Crystal record: Ti6PdAs2 (P-62m)

This crystal was derived from Ti6NiAs2 (P-62m) by replacing Ni by Pd.

Structure relaxed by r2SCAN in a DFT program. Relaxed separately: the hybrid HSE06 and PBEsol.

Computing times, on virtual CPUs of a shared Intel Xeon server
Method | k-points | One run
r2SCAN | 5×5×9 | 1.7 min on 1 CPU
PBEsol | 5×5×9 | 62 s on 1 CPU
r2SCAN+SOC | 5×5×9 | 3.2 min on 1 CPU
HSE06 | 5×5×9 | 2 min on 6 CPUs
One run is the wall time to compute the 9-atom cell from scratch, at fixed geometry with those k-points, plus any analysis of its bands, orbitals and charges, which differs between methods.

The resistivity is only the part that phonons cause in a perfect, ordered crystal, by the Boltzmann equation with harmonic phonons and no thermal expansion. In tests, half of 74 compounds measured 1.1 to 2 times r2SCAN's value, or 1.2 to 2.1 times PBEsol's, in part from their defects. A quarter measured more, carbides often several times as much, and a few about a third less than was computed. With a mean free path under about 3 nm a real metal's resistivity begins to saturate. That is left out, and may be why PBEsol puts titanium's and vanadium's about 25% high. Vanadium's is 60% high in r2SCAN, which makes its coupling too strong. The mean over directions is the inverse of the mean conductivity, and is near a polycrystal's value. HSE06 tends to make a metal's bands too wide and its moments too large, so a GGA is often nearer to measurement.

data_Ti6PdAs2
_symmetry_space_group_name_H-M 'P-62m'
_symmetry_Int_Tables_number 189
_cell_length_a 7.038
_cell_length_b 7.038
_cell_length_c 3.401
_cell_angle_alpha 90
_cell_angle_beta 90
_cell_angle_gamma 120
loop_
_atom_site_label
_atom_site_fract_x
_atom_site_fract_y
_atom_site_fract_z
Ti1 0 0.414 0
Ti2 0 0.7369 0.5
Pd1 0 0 0
As1 0.3333 0.6667 0.5

At 0 K, r2SCAN finds no imaginary vibration in a supercell of 144 atoms.

Property | r2SCAN | HSE06 | PBEsol
Formation energy (eV/atom) | −0.731 | −0.749 | −0.709
Volume per atom (Å³) | 16.21 | 16.00 | 15.81
Resistivity from phonons at 300 K (mean over directions), in μΩ cm | 61.4 | n/a | 55.9
Bulk modulus (GPa) | n/a | n/a | 150

It has no band gap in r2SCAN, and the states at the Fermi level are mainly Ti d. It has none in HSE06 either.